Gd2Cu5Zn2 (R-3m)

The starting structure is that of Ce2Cu5Zn2 (R-3m), with Ce replaced by Gd.

VASP relaxed the atoms and the lattice in PBE+U, with PBE PAW potentials (Cu, Zn, Gd), a 520 eV cutoff, Gaussian smearing of 0.1 eV, U = 6 eV on Gd f and 6×6×6 k-points along the computed cell's own vectors. The spins are collinear and spin–orbit coupling is left out, so no moment has an orbital part. An atom's moment is the part within a sphere round it, so the atoms' moments needn't add up to the cell's. In a test, a search of spin orders like the one below ended with antiparallel spins for three in four known antiferromagnets, and with parallel ones for seven in eight ferromagnets.

Computing times, on virtual CPUs of a shared server
Method | k-points | Work | Runs | Total CPU time
PBE+U (VASP) | 6×6×6 | 1 cell of 18 atoms, relaxed | 5 | 66 h
A total includes any relaxation, mostly from another method's geometry, and further runs for band edges, spin states, other properties or references, whose cells and meshes can differ.

The PBE+U formation energy is against the pure elements, each relaxed by the same method, and has no fitted corrections. In a test on known compounds, such values lay typically 0.05 eV per atom from measured enthalpies, and over 0.18 in one case of ten. It doesn't show whether the crystal is stable against other compounds.

The crystal is trigonal (R-3m). Its 18-atom cell in fractional coordinates:
a, b, c = 5.231, 5.231, 13 Å; α, β, γ = 101.61°, 90°, 60°
Cu 0.8928 0.7176 0.328
Cu 0.6104 0.7792 0.672
Cu 0.3896 0.7176 0.328
Cu 0.7226 0.5547 0.8321
Cu 0.6104 0.2824 0.672
Cu 0.1072 0.2824 0.672
Cu 0.3896 0.2208 0.328
Cu 0.611 0.778 0.167
Cu 0.2774 0.4453 0.1679
Cu 0.389 0.222 0.833
Zn 0 0.5 0
Zn 0.5 0 0.5
Zn 0.5 0.5 0
Zn 0.5 0 0
Gd 0.0523 0.8954 0.8431
Gd 0.853 0.2939 0.4409
Gd 0.147 0.7061 0.5591
Gd 0.9477 0.1046 0.1569

Spin moments in μB, in the same order of atoms:
PBE+U: 0.01 0.01 0.01 0.01 0.01 0.01 0.01 0.01 0.01 0.01 0.01 0.01 0.01 0.01 6.97 7.01 7.01 6.97

Property | Method and value
Net spin moment of the 18-atom cell | PBE+U gives 30.04 μB
Formation energy | PBE+U gives −0.212 eV/atom
Volume | PBE+U gives 16.65 Å³ per atom

In PBE+U the state given has parallel spins, and no gap or one of under 0.1 eV. Its spins started with sizes of 7 μB on Gd. The crystal was first relaxed from a start with parallel spins, and two other patterns of signs were then tried at that geometry. The first state is the one given. The nearest other had antiparallel spins that don't cancel, with a net moment of 14.98 μB for this cell, and lay 6 meV per atom of Gd above it. So small a difference leaves the true order open. The relaxation kept the symmetry of the atoms and their starting spins. Any distortions of under 0.02 Å were then averaged out.